Relaxed structures: NiSi

Films of NiSi were cut with (001) or (110) faces. Each has the bulk's composition, and bare surfaces. The in-plane lattice was held at the bulk's, and all atoms relaxed.

The (001) surface of NiSi (P213), 8.9 Å film, relaxed in LDA (SIESTA):
16
Lattice="4.4377 0 0 0 4.4377 0 0 0 20.6059" pbc="T T F"
Si 2.863 2.963 6.497
Ni 0.613 3.817 6.75
Si 0.639 1.597 7.149
Ni 2.838 0.681 7.464
Ni 3.772 2.82 8.799
Si 1.558 3.707 8.774
Si 3.76 0.64 9.581
Ni 1.549 1.526 9.681
Ni 0.67 3.745 10.925
Si 2.897 2.859 11.025
Ni 2.885 0.601 11.807
Si 0.661 1.488 11.832
Ni 3.819 2.9 13.142
Si 1.579 3.816 13.457
Ni 1.606 1.598 13.856
Si 3.794 0.744 14.109

The (110) surface of NiSi (P213), 9.5 Å film, relaxed in r2SCAN (VASP):
24
Lattice="4.4647 0 0 0 6.3141 0 0 0 22.1199" pbc="T T F"
Si 1.628 4.399 6.544
Si 0.663 2.118 7.123
Ni 3.868 4.035 7.241
Ni 2.842 1.618 7.885
Ni 0.696 6.286 8.028
Si 2.933 5.715 8.462
Ni 1.565 3.815 8.857
Si 3.785 3.135 9.333
Si 1.496 1.558 9.681
Ni 3.76 0.907 10.25
Si 0.665 5.37 10.274
Ni 2.888 4.756 10.87
Ni 0.656 3.136 11.25
Si 2.898 2.523 11.846
Ni 1.528 0.671 11.87
Si 3.729 0.02 12.439
Si 1.552 4.757 12.786
Ni 3.797 4.078 13.263
Si 0.7 2.177 13.658
Ni 2.928 1.606 14.092
Ni 0.609 6.274 14.235
Ni 1.635 3.858 14.879
Si 2.896 5.775 14.997
Si 3.86 3.494 15.576

The (110) surface of NiSi (P213), 9.5 Å film, relaxed in LDA (SIESTA):
24
Lattice="4.4377 0 0 0 6.2759 0 0 0 22.1199" pbc="T T F"
Si 1.621 4.414 6.567
Si 0.654 2.092 7.118
Ni 3.849 4.011 7.283
Ni 2.825 1.606 7.902
Ni 0.691 6.244 8.055
Si 2.919 5.682 8.509
Ni 1.553 3.783 8.872
Si 3.756 3.115 9.347
Si 1.488 1.545 9.685
Ni 3.738 0.904 10.262
Si 0.662 5.333 10.274
Ni 2.872 4.728 10.868
Ni 0.653 3.117 11.252
Si 2.881 2.512 11.846
Ni 1.519 0.665 11.858
Si 3.707 0.024 12.435
Si 1.537 4.73 12.773
Ni 3.772 4.062 13.248
Si 0.7 2.162 13.611
Ni 2.91 1.601 14.065
Ni 0.606 6.239 14.218
Ni 1.63 3.834 14.837
Si 2.873 5.753 15.002
Si 3.84 3.431 15.553
